Trigonal HfPt2Se6 from first principles

This crystal was derived from HfPt2S6 (R-3; itself made from PtS2 by substitution) by replacing S by Se.

How was it computed?
Our DFT code relaxed the cell in r2SCAN+D3(BJ), with our DFT code's soft PAW datasets, plane waves to 500 eV, Gaussian smearing of 0.1 eV. A copy was also relaxed with the hybrid HSE06+D3(BJ) (VASP).

Computing times, on virtual CPUs of a shared AMD EPYC server
Method | k-points | One run
r2SCAN+D3(BJ) (our DFT code) | 7×7×7 | 2.3 min on 1 CPU
r2SCAN+D3(BJ)-ATM (our DFT code) | 7×7×7 | 1.7 min on 1 CPU
DD-RSH-CAM (our DFT code) | 4×4×4 | 86 s on 2 CPUs
HSE06+D3(BJ) (VASP) | 3×3×3 | not given
One run is the wall time to compute the 9-atom cell from scratch, at fixed geometry with those k-points, plus any analysis of its bands, orbitals and charges, which differs between methods. One run of DD-RSH-CAM (our DFT code) leaves out the run for its permittivity. Semilocal runs correct the energies, forces and stresses of HSE06+D3(BJ) (VASP) for a coarse k-mesh, and a single run's time leaves them out.

A machine-learned potential finds that this structure, once disturbed, distorts and gains at least 7 meV per atom. Spin-orbit coupling is left out of the properties listed below, though the crystal holds Pt. HSE06+D3(BJ) (VASP): In tests on layered crystals, this functional made a layer's own lattice about 1% too small, and put the layers about 3% too close. The HSE06+D3(BJ) k-mesh is coarse, which can put its gap about 0.05 eV off.

Where are the atoms?
The crystal is trigonal (R-3). Its primitive cell in JSON:
{"lattice_angstrom": [[3.1593, 1.824, 6.0453], [-3.1593, 1.824, 6.0453], [0.0, -3.6481, 6.0453]], "species": ["Se", "Se", "Se", "Se", "Se", "Se", "Hf", "Pt", "Pt"], "fractional": [[0.7307, 0.0789, 0.4346], [0.5654, 0.2693, 0.9211], [0.4346, 0.7307, 0.0789], [0.2693, 0.9211, 0.5654], [0.0789, 0.4346, 0.7307], [0.9211, 0.5654, 0.2693], [0.0, 0.0, 0.0], [0.6659, 0.6659, 0.6659], [0.3341, 0.3341, 0.3341]]}

What does the calculation predict?
Property | r2SCAN+D3(BJ) | HSE06+D3(BJ)
Band gap (eV) | 1.05 | 1.02
Formation energy (eV/atom) | −0.734 | −0.741
Volume per atom (Å³) | 23.22 | 21.48

In r2SCAN+D3(BJ) the gap is indirect; the valence edge is mainly Se p; the conduction edge is mainly Se p and Pt d. rVV10 in our DFT code disagrees on the band gap, giving 0.48 eV. vdW-DF3-opt2 typically makes a semiconductor's gap 1.2 eV too narrow. VdW-DF3-opt2 in the program Quantum ESPRESSO disagrees on the band gap, giving 0.66 eV.

What is known of its stability?
At 0 K, r2SCAN+D3(BJ) finds it unstable, with imaginary vibration at the zone centre (down to 49i cm⁻¹).